Relaxed structures: SnSiGeO6

Biaxial strain was applied to SnSiGeO6 in the (010) plane. Positive strain is tensile. Indices refer to the conventional cell of the ordered crystal (P1). The atoms and the rest of the lattice relaxed, so that the only stress is the imposed one.

SnSiGeO6 (P1), +0.8% biaxial strain in the (010) plane, relaxed in r2SCAN (VASP):
9
Lattice="2.4151 -0.0239 -4.5653 2.5015 0.0264 4.568 0.0431 -5.8018 0.0032" pbc="T T T"
O 1.979 -3.466 -2.56
Si 3.566 -3.835 -2.49
O 3.838 -5.04 -1.429
O 1.577 -1.463 -0.506
Sn 2.755 -5.77 0.004
O 1.654 -4.297 0.619
O 3.901 -0.687 1.36
O 1.92 -2.445 2.547
Ge 3.609 -1.993 2.485

SnSiGeO6 (P1), +1.6% biaxial strain in the (010) plane, relaxed in r2SCAN (VASP):
9
Lattice="2.4379 -0.0249 -4.5319 2.5178 0.0274 4.5308 0.0434 -5.8478 0.0024" pbc="T T T"
O 2.019 -3.468 -2.558
Si 3.601 -3.861 -2.477
O 3.847 -5.08 -1.426
O 1.598 -1.481 -0.492
Sn 2.76 -5.815 0.002
O 1.666 -4.33 0.6
O 3.907 -0.687 1.357
O 1.957 -2.489 2.536
Ge 3.64 -2.015 2.464

SnSiGeO6 (P1), +2.4% biaxial strain in the (010) plane, relaxed in r2SCAN (VASP):
9
Lattice="2.4571 -0.0275 -4.4979 2.5375 0.0301 4.4966 0.0438 -5.8938 -0.0005" pbc="T T T"
O 2.06 -3.47 -2.552
Ge 1.136 -2.066 -2.05
O 3.855 -5.123 -1.425
O 1.614 -1.497 -0.477
Sn 2.763 -5.861 -0.002
O 1.681 -4.359 0.581
O 3.914 -0.69 1.354
Si 1.177 -3.86 2.035
O 1.998 -2.534 2.53

SnSiGeO6 (P1), +2.4% biaxial strain in the (010) plane, other dimensions held, relaxed in r2SCAN (VASP):
9
Lattice="2.4512 -0.0248 -4.5982 2.5434 0.0273 4.6035 0.0438 -5.8938 0.0027" pbc="T T T"
O 2.062 -3.471 -2.58
Si 3.636 -3.894 -2.487
O 3.847 -5.098 -1.41
O 1.603 -1.465 -0.549
Sn 2.763 -5.864 0.005
O 1.68 -4.395 0.664
O 3.912 -0.715 1.348
Ge 3.681 -2.025 2.484
O 2.007 -2.529 2.566
